Computed properties of LuSmTe2 (R-3m)

This crystal was modelled from LuTbTe2 (R-3m; itself made from TbTe by substitution) by replacing Tb by Sm.

Method
PBEsol: plane-wave DFT (VASP), gave the structure
PET-OMat-S: machine-learned potential, relaxed for itself

Computing times, on virtual CPUs of a shared server
Method | k-points | One run
PBEsol (VASP) | 9×9×9 | 3.8 min on 6 CPUs
PET-OMat-S | n/a | under 1 s on 1 CPU
One run is the wall time to compute the 4-atom cell from scratch, at fixed geometry with those k-points, plus any analysis of its bands, orbitals and charges, which differs between methods.

A machine-learned potential finds that this structure, once disturbed, distorts and gains at least 13 meV per atom. The density of states is a broadened average over interpolated bands, and can be 20% or more from the value at the Fermi level itself. PBEsol: The 4f electrons are frozen in the core as in Lu3+, so there are no 4f levels or moments; without U the 4f levels lie too near the Fermi level. The Fermi velocity is from interpolated bands, which at times puts it 10 to 20% too low. The spins were started parallel, and another order may lie lower.

Structure
data_LuSmTe2
_symmetry_space_group_name_H-M 'R-3m'
_symmetry_Int_Tables_number 166
_cell_length_a 4.305
_cell_length_b 4.305
_cell_length_c 21.534
_cell_angle_alpha 90
_cell_angle_beta 90
_cell_angle_gamma 120
loop_
_atom_site_label
_atom_site_fract_x
_atom_site_fract_y
_atom_site_fract_z
Te1 0 0 0.2443
Sm1 0 0 0
Lu1 0 0 0.5

Stability
At 0 K, PET-OMat-S finds it unstable, with imaginary vibration in a supercell of 16 atoms (down to 28i cm⁻¹).

Properties
Formation energy (eV/atom): PBEsol gives −1.445, PET-OMat-S gives −1.257
Spin moment per atom (μB): PBEsol gives 1.52
Volume per atom (Å³): PBEsol gives 28.81, PET-OMat-S gives 29.24
Bulk modulus (GPa): PET-OMat-S gives 61
Density of states at E_F (states/eV per atom): PBEsol gives 2.19
Mean Fermi velocity (10⁵ m/s): PBEsol gives 1.1

It has no band gap in PBEsol, and the states at the Fermi level are mainly Sm f.